Monoclinic K2MnFeF8 from first principles

The starting structure is that of RbMnF4 (P21/c), with the Mn on one of its sites replaced by Fe, and Rb replaced by K.

VASP relaxed the atoms and the lattice in PBE+U, with PBE PAW potentials (F, K_sv, Mn_pv, Fe_pv), a 520 eV cutoff, Gaussian smearing of 0.05 eV, U = 3.9 eV on Mn d, U = 5.3 eV on Fe d and 4×3×3 k-points along the computed cell's own vectors. r2SCAN was run once at that geometry, with no U, from the same starting spins. The spins are collinear and spin–orbit coupling is left out, so no moment has an orbital part. An atom's moment is the part within a sphere round it, so the atoms' moments needn't add up to the cell's. In a test, such moments on V to Ni lay typically 0.2 to 0.4 μB from measured ordered moments. In a test, a search of spin orders like the one below ended with antiparallel spins for three in four known antiferromagnets, and with parallel ones for seven in eight ferromagnets.

Computing times, on virtual CPUs of a shared server
Method | k-points | Work | Runs | Total CPU time
PBE+U (VASP) | 4×3×3 | 1 cell of 24 atoms, relaxed | 6 | 3.6 h
r2SCAN (VASP) | 4×3×3 | 1 cell of 24 atoms, fixed geometry | 1 | 73 min
A total includes any relaxation, mostly from another method's geometry, and further runs for band edges, spin states, other properties or references, whose cells and meshes can differ.

The PBE+U formation energy is against the pure elements, each relaxed by the same method but with no U on Mn or Fe. It includes the fitted corrections of Wang et al. (2021) that the Materials Project uses: −0.462 eV for each F, −1.668 eV for each Mn and −2.256 eV for each Fe. In a test on known compounds, such values lay typically 0.05 eV per atom from measured enthalpies, and over 0.18 in one case of ten. It doesn't show whether the crystal is stable against other compounds.

Net spin moment of the 24-atom cell: PBE+U gives 2.00 μB, r2SCAN gives 1.99 μB
Formation energy: PBE+U gives −2.910 eV/atom
Volume: PBE+U gives 14.98 Å³ per atom

In PBE+U the state given has antiparallel spins that don't cancel, and a gap at the computed k-points. Its spins started with sizes of 5 μB on Mn and 5 μB on Fe. The crystal was first relaxed from a start with parallel spins, and two other patterns of signs were then tried at that geometry. The lower lay 26 meV per atom of Fe or Mn below the first state, so it was relaxed in its turn and is the one given. The first had parallel spins, with a net moment of 18.00 μB for this cell. An order that wasn't tried may lie lower. The relaxation kept the symmetry of the atoms and their starting spins. Any distortions of under 0.02 Å were then averaged out.

The crystal is monoclinic, P21/c (No. 14), with a = 5.991 Å, b = 7.748 Å, c = 7.746 Å, β = 90.8°. These and the sites are of the conventional cell, and the computed one has 24 atoms.

Element | Site | Position | Spin moment in PBE+U (μB) | Spin moment in r2SCAN (μB)
F | 4e | 0.7132, 0.0600, 0.0537 | 0.01 | −0.01
F | 4e | 0.2926, 0.5716, 0.0625 | 0.11 | 0.13
F | 4e | 0.1094, 0.2553, 0.0035 | 0.04 | 0.05
F | 4e | 0.0893, 0.9807, 0.2514 | 0.04 | 0.05
K | 4e | 0.4958, 0.3088, 0.2400 | 0.00 | 0.00
Mn | 2a | 0, 0, 0 | −3.81 | −3.70
Fe | 2c | 0, 0, 1/2 | 4.41 | 4.26